Tetragonal SrLa2S2F4 from first principles

The starting structure is a calculated one, made by putting other elements into a structure from the Materials Project or the Crystallography Open Database and relaxing it with the learned potential PET-OMat.

We optimised the atoms and lattice with plane-wave HSE06 in our DFT code, keeping the symmetry. For comparison we relaxed it with r2SCAN (our DFT code) and r2SCAN+SOC (our DFT code).

Computing times, on virtual CPUs of a shared AMD EPYC server
Method | k-points | One run
HSE06 (our DFT code) | 6×6×6 | 48 s on 4 CPUs
HSE06 (VASP) | 4×4×4 | not given
r2SCAN (our DFT code) | 6×6×6 | 34 s on 1 CPU
MS0 (VASP) | 6×6×6 | not given
r2SCAN+SOC (our DFT code) | 6×6×6 | 36 s on 2 CPUs
HISS (our DFT code) | 3×3×3 | 33 s on 1 CPU
One run is the wall time to compute the 9-atom cell from scratch, at fixed geometry with those k-points, plus any analysis of its bands, orbitals and charges, which differs between methods. Semilocal runs correct the energies, forces and stresses of HSE06 (VASP) for a coarse k-mesh, and a single run's time leaves them out.

The formation energy's elemental references include the S8 molecule.

The crystal is tetragonal (I4/mmm). Its primitive cell in POSCAR format:
SrLa2S2F4
1.0
0 -4.0543 0
-4.0543 0 0
2.0272 -2.0272 -9.8938
F S Sr La
4 2 1 2
Direct
0.573 0.927 0.854
0.427 0.073 0.146
0.073 0.427 0.854
0.927 0.573 0.146
0.1972 0.8028 0.6057
0.8028 0.1972 0.3943
0 0 0
0.3445 0.6555 0.311
0.6555 0.3445 0.689

Sr has 8 F at 2.49 Å.

At 0 K, PBEsol in our DFT code finds no imaginary vibration at the zone centre.

Property | Method and value
Band gap (eV) | HSE06 gives 2.71, r2SCAN gives 2.23, r2SCAN+SOC gives 2.18
Formation energy (eV/atom) | HSE06 gives −3.584, r2SCAN gives −3.730, r2SCAN+SOC gives −3.730
Volume per atom (Å³) | HSE06 gives 18.07, r2SCAN gives 18.10, r2SCAN+SOC gives 18.10
Harmonic-mean electron mass (m_e) | r2SCAN gives 0.578
Harmonic-mean hole mass (m_e) | r2SCAN gives 0.67

In HSE06 the gap is direct; the valence edge is mainly S p; the conduction edge is mainly La d.